Relaxed structures: MnPtF6

Films of MnPtF6 with (10-10) faces were cut to different thicknesses. Each has the bulk's composition, and bare surfaces. The in-plane lattice was held at the bulk's, and all atoms relaxed.

MnPtF6 (R-3), spin-polarized, not the ground state, relaxed in r2SCAN:
{"group": "R-3", "cell": {"a": 5.107, "c": 14.1}, "sites": [["F", "18f", 0.0105, 0.6409, 0.2482], ["Mn", "3a", 0, 0, 0], ["Pt", "3b", 0, 0, 0.5]]}

MnPtF6 (R-3), spin-polarized, not the ground state, relaxed in PBEsol:
{"group": "R-3", "cell": {"a": 5.233, "c": 13.833}, "sites": [["F", "18f", 0.0049, 0.6176, 0.2496], ["Mn", "3a", 0, 0, 0], ["Pt", "3b", 0, 0, 0.5]]}

The (10-10) surface of MnPtF6 (R-3), 4.5 Å film, spin-polarized, not the ground state, relaxed in r2SCAN:
24
Lattice="14.1004 0 0 0 5.1066 0 0 0 16.5133" pbc="T T F"
F 5.623 2.556 6.841
F 10.326 0.94 6.904
F 3.578 0.839 6.99
F 13.187 1.762 7.091
F 1.1 4.16 7.067
Pt 11.4 2.58 7.166
F 7.93 0.233 7.341
F 9.666 3.534 7.266
F 12.588 4.127 7.4
F 3.364 3.442 8.136
Mn 4.757 1.983 8.201
Pt 2.35 0 8.257
Mn 9.4 0 8.257
Mn 14.043 3.124 8.313
F 1.336 1.664 8.377
F 6.213 0.98 9.113
F 9.135 1.573 9.247
F 10.871 4.873 9.172
Pt 7.4 2.527 9.348
F 3.6 0.947 9.447
F 5.613 3.344 9.422
F 1.122 4.268 9.523
F 8.475 4.167 9.609
F 13.177 2.551 9.672

The (10-10) surface of MnPtF6 (R-3), 4.5 Å film, spin-polarized, not the ground state, relaxed in PBEsol:
24
Lattice="13.8339 0 0 0 5.2328 0 0 0 16.5133" pbc="T T F"
F 10.062 1.039 6.897
F 5.523 2.635 6.917
F 3.584 0.859 7.045
F 12.915 1.806 7.025
F 1.119 4.219 7.031
Pt 11.159 2.658 7.129
F 9.477 3.674 7.223
F 12.369 4.176 7.323
F 7.716 0.203 7.399
Mn 13.808 3.153 8.242
F 3.315 3.523 8.188
Pt 2.306 0 8.257
Mn 9.223 0 8.257
F 1.297 1.709 8.325
Mn 4.637 2.079 8.271
F 10.73 5.03 9.114
F 6.076 1.056 9.19
F 8.968 1.559 9.29
Pt 7.286 2.575 9.385
F 3.492 1.014 9.482
F 5.53 3.427 9.488
F 1.028 4.374 9.468
F 12.922 2.597 9.597
F 8.383 4.194 9.617

The (10-10) surface of MnPtF6 (R-3), 6.0 Å film, spin-polarized, not the ground state, relaxed in r2SCAN:
32
Lattice="14.1004 0 0 0 5.1066 0 0 0 18.0243" pbc="T T F"
F 2.437 0.434 5.612
F 5.973 3.604 5.675
F 4.469 1.662 6.72
F 12.143 0.138 7.118
Mn 5.787 2.977 7.269
Pt 2.891 0.673 7.417
F 1.762 2.275 7.508
F 12.997 2.596 7.603
F 4.037 4.181 7.56
Pt 11.284 1.658 7.841
F 1.237 4.874 7.906
F 9.508 0.771 7.996
F 7.178 3.958 7.965
F 10.249 3.309 8.261
F 6.03 1.66 8.661
Mn 0.47 3.25 8.781
Mn 8.93 4.41 9.243
F 3.37 0.893 9.364
F 13.252 4.351 9.763
F 13.992 1.783 10.028
F 8.163 2.785 10.119
F 2.222 3.702 10.059
Pt 12.217 0.895 10.184
F 10.504 5.064 10.421
F 7.638 0.278 10.516
F 5.363 3.478 10.464
Pt 6.509 1.88 10.607
Mn 3.613 4.683 10.755
F 11.358 2.415 10.907
F 4.931 0.891 11.304
F 3.427 4.056 12.349
F 6.963 2.119 12.412

The (10-10) surface of MnPtF6 (R-3), 6.0 Å film, spin-polarized, not the ground state, relaxed in PBEsol:
32
Lattice="13.8339 0 0 0 5.2328 0 0 0 18.0243" pbc="T T F"
F 2.351 0.492 5.6
F 5.94 3.572 5.638
F 4.348 1.75 6.733
F 11.981 0.231 7.201
Mn 5.678 3.059 7.259
Pt 2.819 0.663 7.413
F 4.001 4.318 7.466
F 1.643 2.246 7.587
F 12.71 2.771 7.638
Pt 11.051 1.743 7.866
F 1.205 4.868 7.86
F 9.327 0.763 8.019
F 7.056 4.072 7.956
F 9.955 3.385 8.207
F 5.912 1.78 8.671
Mn 0.466 3.318 8.81
Mn 8.757 4.531 9.214
F 3.311 0.837 9.353
F 13.102 4.464 9.817
F 13.73 1.853 10.005
F 2.167 3.777 10.069
Pt 12.005 0.873 10.158
F 8.017 2.981 10.164
F 7.579 0.371 10.437
F 10.346 5.078 10.387
Pt 6.404 1.953 10.612
F 5.222 3.531 10.558
F 11.076 2.385 10.824
Mn 3.545 4.79 10.766
F 4.875 0.866 11.291
F 6.872 2.125 12.424
F 3.282 4.277 12.386

The (10-10) surface of MnPtF6 (R-3), 7.6 Å film, spin-polarized, not the ground state, relaxed in r2SCAN:
40
Lattice="14.1004 0 0 0 5.1066 0 0 0 19.5352" pbc="T T F"
F 5.155 3.704 5.515
F 1.71 4.999 6.71
Mn 4.801 2.506 6.771
F 9.813 1.265 7.033
F 10.453 3.778 7.121
F 7.812 4.73 7.153
F 12.559 0.627 7.498
F 4.101 0.834 7.504
Pt 11.528 2.18 7.454
F 6.445 2.372 7.88
F 13.179 3.051 8.032
F 3.516 3.406 8.023
Mn 9.2 4.941 8.15
Pt 2.551 5.075 8.389
F 1.578 1.614 8.783
F 10.669 0.019 9.328
F 8.743 3.415 9.284
F 1.073 4.195 9.29
F 8.111 0.918 9.568
Mn 0 2.553 9.768
Pt 7.05 2.553 9.768
F 5.989 4.189 9.967
F 13.027 0.911 10.245
F 3.431 5.088 10.207
F 5.358 1.691 10.251
F 12.522 3.493 10.752
Pt 11.55 0.031 11.146
Mn 4.9 0.166 11.385
F 10.585 1.701 11.512
F 0.921 2.055 11.503
F 7.656 2.735 11.655
F 10 4.272 12.031
F 1.542 4.48 12.037
Pt 2.572 2.926 12.081
F 6.289 0.376 12.382
F 3.648 1.329 12.415
F 4.287 3.842 12.502
F 12.391 0.108 12.825
Mn 9.3 2.6 12.764
F 8.945 1.403 14.021

The (10-10) surface of MnPtF6 (R-3), 7.6 Å film, spin-polarized, not the ground state, relaxed in PBEsol:
40
Lattice="13.8339 0 0 0 5.2328 0 0 0 19.5352" pbc="T T F"
F 5.042 3.682 5.491
F 1.612 5.113 6.673
Mn 4.661 2.586 6.801
F 9.647 1.233 7.045
F 10.188 3.837 7.179
F 7.689 4.834 7.179
F 12.347 0.684 7.525
F 3.953 0.918 7.458
Pt 11.282 2.223 7.51
F 6.293 2.488 7.857
F 3.421 3.547 7.984
F 12.896 3.14 8.109
Mn 9.069 5.046 8.184
Pt 2.441 5.217 8.36
F 1.45 1.638 8.742
F 1.01 4.255 9.274
F 10.55 5.195 9.349
F 8.062 1.011 9.432
F 8.577 3.608 9.355
Mn 0 2.616 9.768
Pt 6.917 2.616 9.768
F 5.772 4.222 10.103
F 3.284 0.038 10.186
F 5.257 1.625 10.18
F 12.824 0.978 10.261
F 12.384 3.595 10.793
Pt 11.393 0.016 11.175
Mn 4.765 0.186 11.351
F 0.938 2.093 11.426
F 10.413 1.686 11.552
F 7.541 2.745 11.678
Pt 2.552 3.01 12.025
F 1.487 4.549 12.011
F 9.881 4.315 12.077
F 6.145 0.399 12.356
F 3.646 1.395 12.356
F 4.187 4 12.49
Mn 9.173 2.647 12.734
F 12.222 0.12 12.862
F 8.792 1.55 14.045
